Relaxed structures: Ge3Si3N8

One point defect at a time was put into Ge3Si3N8: N vacancy (next to 3 Si); N vacancy (next to 2 Ge and 1 Si); Si vacancy. The perfect cell has 28 atoms. Its lattice was held, and the atoms relaxed.

A neutral N vacancy (next to 3 Si) in Ge3Si3N8 (R3), 28-atom cell, spin-polarized, relaxed in PBE (GPAW):
{"group": "R3", "cell": {"a": 9.473, "c": 11.634}, "sites": [["Ge", "9b", 0.0448, 0.8336, 0.2092], ["Ge", "9b", 0.0455, 0.8331, 0.707], ["N", "3a", 0, 0, 0.2312], ["N", "3a", 0, 0, 0.7104], ["N", "3a", 0, 0, 0.969], ["N", "9b", 0.0133, 0.4715, 0.2548], ["N", "9b", 0.0214, 0.474, 0.7544], ["N", "9b", 0.0224, 0.536, 0.0155], ["N", "9b", 0.0236, 0.5394, 0.5153], ["Si", "9b", 0.0386, 0.2075, 0.4596], ["Si", "9b", 0.0411, 0.2059, 0.9573]]}

A neutral N vacancy (next to 2 Ge and 1 Si) in Ge3Si3N8 (R3), 28-atom cell, spin-polarized, relaxed in PBE (GPAW):
27
Lattice="4.7366 -2.7347 3.878 -4.7366 -2.7347 3.878 0 -5.4694 -3.878" pbc="T T T"
N 0.011 -5.492 -1.31
N 2.325 -4.444 0.126
N -0.294 -8.06 0.222
N -2.055 -3.943 0.187
N 2.335 -7.208 0.959
N -2.694 -6.495 0.998
N 0.409 -2.567 1.06
Si 0.586 -7.165 1.415
Si 1.186 -4.121 1.413
Si -1.755 -5.094 1.484
N 0.013 -5.468 1.583
N 4.47 -5.266 2.129
N -2.411 -1.66 2.106
Ge -2.908 -7.871 2.297
Ge 3.541 -6.849 2.416
Ge -0.588 -1.764 2.459
N 0.262 -8.092 2.917
N 2.081 -3.89 2.936
N -2.394 -4.443 3.013
Si 1.18 -9.541 3.377
Si -4.103 -4.442 3.389
Si 3.036 -2.491 3.377
Ge -0.591 -7.193 4.357
Ge 1.756 -5.091 4.359
N -0.027 -5.456 4.484
Ge -1.34 -4.111 4.617
N 0.049 -5.476 7.434

A neutral Si vacancy in Ge3Si3N8 (R3), 28-atom cell, spin-polarized, relaxed in PBE (GPAW):
27
Lattice="4.7366 -2.7347 3.878 -4.7366 -2.7347 3.878 0 -5.4694 -3.878" pbc="T T T"
N -0.024 -5.433 -1.426
N -0.178 -8.061 0.14
N 2.31 -4.505 0.157
N -2.05 -3.933 0.245
N -2.667 -6.543 1.005
N 0.389 -2.622 1.046
N 2.243 -6.977 1.099
Si -1.78 -5.124 1.449
Si 1.15 -4.19 1.44
Si 0.566 -7.155 1.466
N -0.07 -5.492 1.532
N -2.219 -9.495 2.047
N -2.384 -1.548 2.074
N 4.457 -5.241 2.177
Ge -2.948 -7.837 2.332
Ge 3.461 -6.795 2.442
Ge -0.551 -1.73 2.402
N 0.233 -8.105 2.947
N 2.106 -4.039 2.869
N -2.368 -4.549 2.974
Si 1.187 -9.561 3.388
Si -4.069 -4.427 3.429
N -4.477 -2.778 3.667
Ge 1.788 -5.062 4.35
Ge -0.595 -7.212 4.394
Ge -1.22 -4.112 4.387
N 0.002 -5.479 4.627
